Crystal record: In4BP5 (I-4m2)

This crystal was built from Ga4BP5 (I-4m2; itself made from GaP by substitution) by replacing Ga by In.

Structure relaxed by r2SCAN in a DFT program. Also run on that structure: the hybrid HSE06. Relaxed separately: PBEsol.

Computing times, on virtual CPUs of a shared AMD EPYC server
Method | k-points | One run
r2SCAN | 8×8×8 | 1.7 min on 1 CPU
PBEsol | 8×8×8 | 56 s on 1 CPU
r2SCAN+rVV10 | 8×8×8 | 78 s on 1 CPU
HSE06 | 4×4×4 | 66 s on 2 CPUs
One run is the wall time to compute the 10-atom cell from scratch, at fixed geometry with those k-points, plus any analysis of its bands, orbitals and charges, which differs between methods.

The formation energy's elemental references include orthorhombic P. For the thermal conductivity, force constants were fitted to randomly displaced supercells, with k-meshes of their own, for the phonons' Boltzmann equation with three-phonon, four-phonon and isotope scattering. The crystal is perfect, ordered and at its 0 K volume, and conduction and scattering by electrons are left out. With PBEsol, half of about 90 measured crystals came within a fifth and nine in ten within a factor of 1.7, not counting the softest and most anharmonic, for which no value is given. Heat that tunnels between modes is added, by Wigner's formula. Where vibrations are sensitive to thermal motion, as here, PBEsol has typically come out a sixth too low. A random alloy can conduct several times less than an ordered one, and tens of times less if its masses differ widely.

The crystal is tetragonal, I-4m2 (No. 119), with a = 3.936 Å, c = 29.158 Å. Its sites are B 2a (0, 0, 0); P 4f (0, 1/2, 0.1426), 4f (1/2, 0, 0.0346), 2d (1/2, 0, 1/4); In 4e (0, 0, 0.1963), 4e (0, 0, 0.4110).

At 0 K, r2SCAN finds no imaginary vibration at the zone centre.

Property | r2SCAN | HSE06 | PBEsol
Band gap (eV) | 0.46 | 0.94 | 0.17
Formation energy (eV/atom) | −0.140 | n/a | −0.015
Volume per atom (Å³) | 22.58 | n/a | 22.17
Mean lattice thermal conductivity at 300 K (W/(m K)) | n/a | n/a | 4.6

In r2SCAN the gap is direct; the valence edge is mainly P p.